Relaxed structures: Mg2Pt9Ag

In Mg2Pt9Ag, one Mg atom in 4 was replaced by Li, Cu or Zn. All runs used one cell of 24 atoms, in which the atoms and the lattice relaxed.

Mg2Pt9Ag (P4/mmm), relaxed in r2SCAN (our DFT code):
{"group": "P4/mmm", "cell": {"a": 3.952, "c": 11.777}, "sites": [["Ag", "1a", 0, 0, 0], ["Mg", "2g", 0, 0, 0.3342], ["Pt", "1c", 0.5, 0.5, 0], ["Pt", "2e", 0, 0.5, 0.5], ["Pt", "2h", 0.5, 0.5, 0.3353], ["Pt", "4i", 0, 0.5, 0.1705]]}

Mg2Pt9Ag (P4/mmm), relaxed in PBEsol (our DFT code):
{"group": "P4/mmm", "cell": {"a": 3.929, "c": 11.718}, "sites": [["Ag", "1a", 0, 0, 0], ["Mg", "2g", 0, 0, 0.3341], ["Pt", "1c", 0.5, 0.5, 0], ["Pt", "2e", 0, 0.5, 0.5], ["Pt", "2h", 0.5, 0.5, 0.3349], ["Pt", "4i", 0, 0.5, 0.1696]]}

Mg2Pt9Ag (P4/mmm), relaxed in SOGGA11 (VASP):
{"group": "P4/mmm", "cell": {"a": 3.951, "c": 11.788}, "sites": [["Ag", "1a", 0, 0, 0], ["Mg", "2g", 0, 0, 0.3343], ["Pt", "1c", 0.5, 0.5, 0], ["Pt", "2e", 0, 0.5, 0.5], ["Pt", "2h", 0.5, 0.5, 0.3352], ["Pt", "4i", 0, 0.5, 0.1703]]}

Mg2Pt9Ag (P4/mmm), relaxed in r2SCAN+SOC (our DFT code):
{"group": "P4/mmm", "cell": {"a": 3.946, "c": 11.797}, "sites": [["Ag", "1a", 0, 0, 0], ["Mg", "2g", 0, 0, 0.3346], ["Pt", "1c", 0.5, 0.5, 0], ["Pt", "2e", 0, 0.5, 0.5], ["Pt", "2h", 0.5, 0.5, 0.3352], ["Pt", "4i", 0, 0.5, 0.1706]]}

Mg2Pt9Ag (P4/mmm), relaxed in HSE06 (our DFT code):
{"group": "P4/mmm", "cell": {"a": 3.947, "c": 11.735}, "sites": [["Ag", "1a", 0, 0, 0], ["Mg", "2g", 0, 0, 0.3344], ["Pt", "1c", 0.5, 0.5, 0], ["Pt", "2e", 0, 0.5, 0.5], ["Pt", "2h", 0.5, 0.5, 0.3355], ["Pt", "4i", 0, 0.5, 0.1708]]}

Li substituting for Mg in Mg2Pt9Ag (P4/mmm), 1 in 4, relaxed in r2SCAN (our DFT code):
{"group": "I4mm", "cell": {"a": 5.571, "c": 23.489}, "sites": [["Ag", "2a", 0, 0, 0.0004], ["Ag", "2a", 0, 0, 0.5009], ["Li", "2a", 0, 0, 0.1672], ["Mg", "2a", 0, 0, 0.3328], ["Mg", "2a", 0, 0, 0.6671], ["Mg", "2a", 0, 0, 0.8317], ["Pt", "4b", 0, 0.5, 0.0005], ["Pt", "4b", 0, 0.5, 0.1677], ["Pt", "4b", 0, 0.5, 0.3318], ["Pt", "8c", 0.2484, 0.2484, 0.0864], ["Pt", "8c", 0.2485, 0.2485, 0.2489], ["Pt", "8c", 0.25, 0.25, 0.9147]]}

Li substituting for Mg in Mg2Pt9Ag (P4/mmm), 1 in 4, relaxed in PBEsol (our DFT code):
{"group": "I4mm", "cell": {"a": 5.539, "c": 23.355}, "sites": [["Ag", "2a", 0, 0, 0.0004], ["Ag", "2a", 0, 0, 0.501], ["Li", "2a", 0, 0, 0.1671], ["Mg", "2a", 0, 0, 0.3328], ["Mg", "2a", 0, 0, 0.667], ["Mg", "2a", 0, 0, 0.8317], ["Pt", "4b", 0, 0.5, 0.0005], ["Pt", "4b", 0, 0.5, 0.1675], ["Pt", "4b", 0, 0.5, 0.332], ["Pt", "8c", 0.2482, 0.2482, 0.086], ["Pt", "8c", 0.2483, 0.2483, 0.2488], ["Pt", "8c", 0.25, 0.25, 0.9151]]}

Li substituting for Mg in Mg2Pt9Ag (P4/mmm), 1 in 4, relaxed in SOGGA11 (VASP):
{"group": "I4mm", "cell": {"a": 5.565, "c": 23.46}, "sites": [["Ag", "2a", 0, 0, 0.0004], ["Ag", "2a", 0, 0, 0.5015], ["Li", "2a", 0, 0, 0.1675], ["Mg", "2a", 0, 0, 0.3327], ["Mg", "2a", 0, 0, 0.6671], ["Mg", "2a", 0, 0, 0.8311], ["Pt", "4b", 0, 0.5, 0.0007], ["Pt", "4b", 0, 0.5, 0.1676], ["Pt", "4b", 0, 0.5, 0.3316], ["Pt", "8c", 0.2471, 0.2471, 0.0868], ["Pt", "8c", 0.2473, 0.2473, 0.2484], ["Pt", "8c", 0.2499, 0.2499, 0.4148]]}

Li substituting for Mg in Mg2Pt9Ag (P4/mmm), 1 in 4, relaxed in r2SCAN+SOC (our DFT code):
{"group": "I4mm", "cell": {"a": 5.562, "c": 23.53}, "sites": [["Ag", "2a", 0, 0, 0.0004], ["Ag", "2a", 0, 0, 0.5009], ["Li", "2a", 0, 0, 0.1673], ["Mg", "2a", 0, 0, 0.3326], ["Mg", "2a", 0, 0, 0.6672], ["Mg", "2a", 0, 0, 0.8315], ["Pt", "4b", 0, 0.5, 0.0005], ["Pt", "4b", 0, 0.5, 0.1677], ["Pt", "4b", 0, 0.5, 0.3318], ["Pt", "8c", 0.2483, 0.2483, 0.0864], ["Pt", "8c", 0.2484, 0.2484, 0.2489], ["Pt", "8c", 0.2499, 0.2499, 0.9147]]}

Li substituting for Mg in Mg2Pt9Ag (P4/mmm), 1 in 4, relaxed in HSE06 (our DFT code):
{"group": "I4mm", "cell": {"a": 5.561, "c": 23.413}, "sites": [["Ag", "2a", 0, 0, 0.0004], ["Ag", "2a", 0, 0, 0.5009], ["Li", "2a", 0, 0, 0.1672], ["Mg", "2a", 0, 0, 0.3327], ["Mg", "2a", 0, 0, 0.6671], ["Mg", "2a", 0, 0, 0.8317], ["Pt", "4b", 0, 0.5, 0.0005], ["Pt", "4b", 0, 0.5, 0.1678], ["Pt", "4b", 0, 0.5, 0.3317], ["Pt", "8c", 0.2484, 0.2484, 0.0865], ["Pt", "8c", 0.2486, 0.2486, 0.2489], ["Pt", "8c", 0.25, 0.25, 0.9146]]}

Cu substituting for Mg in Mg2Pt9Ag (P4/mmm), 1 in 4, relaxed in r2SCAN (our DFT code):
{"group": "I4mm", "cell": {"a": 5.578, "c": 23.449}, "sites": [["Ag", "2a", 0, 0, 0.0002], ["Ag", "2a", 0, 0, 0.5014], ["Cu", "2a", 0, 0, 0.1665], ["Mg", "2a", 0, 0, 0.3331], ["Mg", "2a", 0, 0, 0.6671], ["Mg", "2a", 0, 0, 0.8316], ["Pt", "4b", 0, 0.5, 0.0002], ["Pt", "4b", 0, 0.5, 0.1677], ["Pt", "4b", 0, 0.5, 0.3319], ["Pt", "8c", 0.2479, 0.2479, 0.2489], ["Pt", "8c", 0.2482, 0.2482, 0.0864], ["Pt", "8c", 0.2498, 0.2498, 0.4148]]}

Cu substituting for Mg in Mg2Pt9Ag (P4/mmm), 1 in 4, relaxed in PBEsol (our DFT code):
{"group": "I4mm", "cell": {"a": 5.544, "c": 23.338}, "sites": [["Ag", "2a", 0, 0, 0.0002], ["Ag", "2a", 0, 0, 0.5014], ["Cu", "2a", 0, 0, 0.1665], ["Mg", "2a", 0, 0, 0.3331], ["Mg", "2a", 0, 0, 0.6671], ["Mg", "2a", 0, 0, 0.8317], ["Pt", "4b", 0, 0.5, 0.0003], ["Pt", "4b", 0, 0.5, 0.1675], ["Pt", "4b", 0, 0.5, 0.3321], ["Pt", "8c", 0.2478, 0.2478, 0.2488], ["Pt", "8c", 0.248, 0.248, 0.086], ["Pt", "8c", 0.2498, 0.2498, 0.4152]]}

Cu substituting for Mg in Mg2Pt9Ag (P4/mmm), 1 in 4, relaxed in SOGGA11 (VASP):
{"group": "I4mm", "cell": {"a": 5.577, "c": 23.485}, "sites": [["Ag", "2a", 0, 0, 0.0002], ["Ag", "2a", 0, 0, 0.5013], ["Cu", "2a", 0, 0, 0.1667], ["Mg", "2a", 0, 0, 0.333], ["Mg", "2a", 0, 0, 0.6672], ["Mg", "2a", 0, 0, 0.8316], ["Pt", "4b", 0, 0.5, 0.0002], ["Pt", "4b", 0, 0.5, 0.1677], ["Pt", "4b", 0, 0.5, 0.332], ["Pt", "8c", 0.2481, 0.2481, 0.2491], ["Pt", "8c", 0.2484, 0.2484, 0.0861], ["Pt", "8c", 0.2499, 0.2499, 0.4149]]}

Cu substituting for Mg in Mg2Pt9Ag (P4/mmm), 1 in 4, relaxed in r2SCAN+SOC (our DFT code):
{"group": "I4mm", "cell": {"a": 5.567, "c": 23.517}, "sites": [["Ag", "2a", 0, 0, 0.0002], ["Ag", "2a", 0, 0, 0.5013], ["Cu", "2a", 0, 0, 0.1666], ["Mg", "2a", 0, 0, 0.333], ["Mg", "2a", 0, 0, 0.6673], ["Mg", "2a", 0, 0, 0.8315], ["Pt", "4b", 0, 0.5, 0.0003], ["Pt", "4b", 0, 0.5, 0.1677], ["Pt", "4b", 0, 0.5, 0.332], ["Pt", "8c", 0.2478, 0.2478, 0.2489], ["Pt", "8c", 0.2481, 0.2481, 0.0864], ["Pt", "8c", 0.2499, 0.2499, 0.4147]]}

Cu substituting for Mg in Mg2Pt9Ag (P4/mmm), 1 in 4, relaxed in HSE06 (our DFT code):
{"group": "I4mm", "cell": {"a": 5.571, "c": 23.374}, "sites": [["Ag", "2a", 0, 0, 0.0003], ["Ag", "2a", 0, 0, 0.5012], ["Cu", "2a", 0, 0, "1/6"], ["Mg", "2a", 0, 0, 0.333], ["Mg", "2a", 0, 0, 0.6671], ["Mg", "2a", 0, 0, 0.8317], ["Pt", "4b", 0, 0.5, 0.0002], ["Pt", "4b", 0, 0.5, 0.1678], ["Pt", "4b", 0, 0.5, 0.3319], ["Pt", "8c", 0.2483, 0.2483, 0.249], ["Pt", "8c", 0.2485, 0.2485, 0.0863], ["Pt", "8c", 0.2498, 0.2498, 0.4147]]}

Zn substituting for Mg in Mg2Pt9Ag (P4/mmm), 1 in 4, relaxed in r2SCAN (our DFT code):
{"group": "I4mm", "cell": {"a": 5.584, "c": 23.491}, "sites": [["Ag", "2a", 0, 0, 0.5011], ["Ag", "2a", 0, 0, 0.9999], ["Mg", "2a", 0, 0, 0.3331], ["Mg", "2a", 0, 0, 0.6671], ["Mg", "2a", 0, 0, 0.8319], ["Pt", "4b", 0, 0.5, 0.0002], ["Pt", "4b", 0, 0.5, 0.1677], ["Pt", "4b", 0, 0.5, 0.3321], ["Pt", "8c", 0.2484, 0.2484, 0.2493], ["Pt", "8c", 0.2485, 0.2485, 0.086], ["Pt", "8c", 0.2499, 0.2499, 0.4148], ["Zn", "2a", 0, 0, 0.1665]]}

Zn substituting for Mg in Mg2Pt9Ag (P4/mmm), 1 in 4, relaxed in PBEsol (our DFT code):
{"group": "I4mm", "cell": {"a": 5.552, "c": 23.367}, "sites": [["Ag", "2a", 0, 0, 0.501], ["Ag", "2a", 0, 0, 0], ["Mg", "2a", 0, 0, 0.3331], ["Mg", "2a", 0, 0, 0.6671], ["Mg", "2a", 0, 0, 0.832], ["Pt", "4b", 0, 0.5, 0.0003], ["Pt", "4b", 0, 0.5, 0.1675], ["Pt", "4b", 0, 0.5, 0.3323], ["Pt", "8c", 0.2484, 0.2484, 0.2492], ["Pt", "8c", 0.2484, 0.2484, 0.0856], ["Pt", "8c", 0.2499, 0.2499, 0.4152], ["Zn", "2a", 0, 0, 0.1665]]}

Zn substituting for Mg in Mg2Pt9Ag (P4/mmm), 1 in 4, relaxed in SOGGA11 (VASP):
{"group": "I4mm", "cell": {"a": 5.584, "c": 23.525}, "sites": [["Ag", "2a", 0, 0, 0.5008], ["Ag", "2a", 0, 0, 0.9999], ["Mg", "2a", 0, 0, 0.333], ["Mg", "2a", 0, 0, 0.6671], ["Mg", "2a", 0, 0, 0.8321], ["Pt", "4b", 0, 0.5, 0.0001], ["Pt", "4b", 0, 0.5, 0.1676], ["Pt", "4b", 0, 0.5, 0.3322], ["Pt", "8c", 0.2488, 0.2488, 0.2495], ["Pt", "8c", 0.2488, 0.2488, 0.0857], ["Pt", "8c", 0.2499, 0.2499, 0.4149], ["Zn", "2a", 0, 0, 0.1669]]}

Zn substituting for Mg in Mg2Pt9Ag (P4/mmm), 1 in 4, relaxed in r2SCAN+SOC (our DFT code):
{"group": "I4mm", "cell": {"a": 5.575, "c": 23.534}, "sites": [["Ag", "2a", 0, 0, 0.501], ["Ag", "2a", 0, 0, 0], ["Mg", "2a", 0, 0, 0.3329], ["Mg", "2a", 0, 0, 0.6673], ["Mg", "2a", 0, 0, 0.8318], ["Pt", "4b", 0, 0.5, 0.0002], ["Pt", "4b", 0, 0.5, 0.1676], ["Pt", "4b", 0, 0.5, 0.3322], ["Pt", "8c", 0.2484, 0.2484, 0.2493], ["Pt", "8c", 0.2486, 0.2486, 0.086], ["Pt", "8c", 0.2499, 0.2499, 0.4148], ["Zn", "2a", 0, 0, 0.1667]]}

Zn substituting for Mg in Mg2Pt9Ag (P4/mmm), 1 in 4, relaxed in HSE06 (our DFT code):
{"group": "I4mm", "cell": {"a": 5.58, "c": 23.39}, "sites": [["Ag", "2a", 0, 0, 0.501], ["Ag", "2a", 0, 0, 0.9999], ["Mg", "2a", 0, 0, 0.3329], ["Mg", "2a", 0, 0, 0.6672], ["Mg", "2a", 0, 0, 0.8319], ["Pt", "4b", 0, 0.5, 0.0002], ["Pt", "4b", 0, 0.5, 0.1678], ["Pt", "4b", 0, 0.5, 0.332], ["Pt", "8c", 0.2486, 0.2486, 0.0861], ["Pt", "8c", 0.2486, 0.2486, 0.2493], ["Pt", "8c", 0.2498, 0.2498, 0.4147], ["Zn", "2a", 0, 0, 0.1668]]}
